Relaxed structures: Sc2S3

In Sc2S3, a fraction x of the S atoms was replaced by Se. Every composition used one cell of 20 atoms with 12 of these sites, and the atoms and the lattice relaxed.

Sc2SeS2 (Fdd2), relaxed in r2SCAN:
{"group": "Fdd2", "cell": {"a": 10.443, "b": 22.507, "c": 7.577}, "sites": [["S", "8a", 0, 0, 0.2702], ["S", "8a", 0, 0, 0.7384], ["S", "16b", 0.0033, 0.1709, 0.7381], ["Sc", "16b", 0.0032, 0.2517, 0.4973], ["Sc", "16b", 0.0035, 0.4175, 0.0082], ["Se", "16b", 0.0037, 0.1666, 0.2522]]}

Sc4Se5S (Fdd2), relaxed in r2SCAN:
{"group": "Fdd2", "cell": {"a": 10.672, "b": 22.986, "c": 7.738}, "sites": [["S", "8a", 0, 0, 0.7286], ["Sc", "16b", 0.0001, 0.418, 0.0017], ["Sc", "16b", 0.0056, 0.2487, 0.0024], ["Se", "8a", 0, 0, 0.2551], ["Se", "16b", 0.0008, 0.1684, 0.2577], ["Se", "16b", 0.0015, 0.3318, 0.2463]]}

Sc2Se3 (Fddd), relaxed in PBEsol:
{"group": "Fddd", "origin": 2, "cell": {"a": 7.609, "b": 10.724, "c": 22.748}, "sites": [["Sc", "16g", 0.125, 0.125, 0.3743], ["Sc", "16g", 0.125, 0.125, 0.5421], ["Se", "16e", 0.1247, 0.375, 0.875], ["Se", "32h", 0.1226, 0.3743, 0.7075]]}

Sc2Se3 (Fddd), relaxed in r2SCAN:
{"group": "Fddd", "origin": 2, "cell": {"a": 7.725, "b": 10.881, "c": 23.08}, "sites": [["Sc", "16g", 0.125, 0.125, 0.042], ["Sc", "16g", 0.125, 0.125, 0.3762], ["Se", "16e", 0.1204, 0.375, 0.375], ["Se", "32h", 0.1198, 0.3722, 0.2066]]}
